Monoclinic Sr2Ir2Zn3Cd from first principles

Sr2Ir2Zn3Cd was derived from SrIrZn2 (R3m) by replacing 25% of the Zn by Cd in an ordered pattern.

r2SCAN: meta-GGA DFT, gave the structure
HSE06: hybrid DFT, relaxed for itself
PBEsol: plane-wave DFT, relaxed for itself
MACE-MPA-0: machine-learned potential, relaxed for itself

Computing times, on virtual CPUs of a shared AMD EPYC server
Method | k-points | One run
r2SCAN | 11×9×7 | 3.3 min on 2 CPUs
PBEsol | 11×9×7 | 3.8 min on 1 CPU
r2SCAN+rVV10 | 11×9×7 | 2 min on 2 CPUs
HSE06 | 9×7×6 | 86 s on 12 CPUs
MACE-MPA-0 | n/a | under 1 s on 1 CPU
One run is the wall time to compute the 8-atom cell from scratch, at fixed geometry with those k-points, plus any analysis of its bands, orbitals and charges, which differs between methods.

HSE06 tends to make a metal's bands too wide and its moments too large, so a GGA is often nearer to measurement. The density of states is a broadened average over interpolated bands, and can be 20% or more from the value at the Fermi level itself.

data_Sr2Ir2Zn3Cd
_symmetry_space_group_name_H-M 'Pm'
_symmetry_Int_Tables_number 6
_cell_length_a 5.961
_cell_length_b 4.396
_cell_length_c 7.514
_cell_angle_alpha 90
_cell_angle_beta 109.26
_cell_angle_gamma 90
loop_
_atom_site_label
_atom_site_fract_x
_atom_site_fract_y
_atom_site_fract_z
Cd1 0.5366 0.5 0.9829
Zn1 0.0481 0 0.471
Zn2 0.6413 0 0.2035
Zn3 0.1143 0.5 0.6772
Sr1 0.0141 0 0.0063
Sr2 0.5034 0.5 0.5034
Ir1 0.355 0 0.7877
Ir2 0.8892 0.5 0.317

Property | r2SCAN | HSE06 | PBEsol | MACE-MPA-0
Formation energy (eV/atom) | −0.267 | −0.231 | −0.172 | −0.228
Volume per atom (Å³) | 23.24 | 23.66 | 22.64 | 23.89
Bulk modulus (GPa) | n/a | n/a | 62 | 53
Density of states within 0.4 eV of E_F (states/eV per atom) | 0.46 | 0.41 | 0.48 | n/a
Shear modulus (GPa) | n/a | n/a | 21 | 19
Debye temperature from elasticity (K) | n/a | n/a | 192 | 183

It has no band gap in r2SCAN. It has none in HSE06 either.

At 0 K, r2SCAN finds no imaginary vibration at the zone centre. Its r2SCAN energy of mixing from SrIrZn2 and SrIrCd2 in the R3m structure is +32 meV/atom.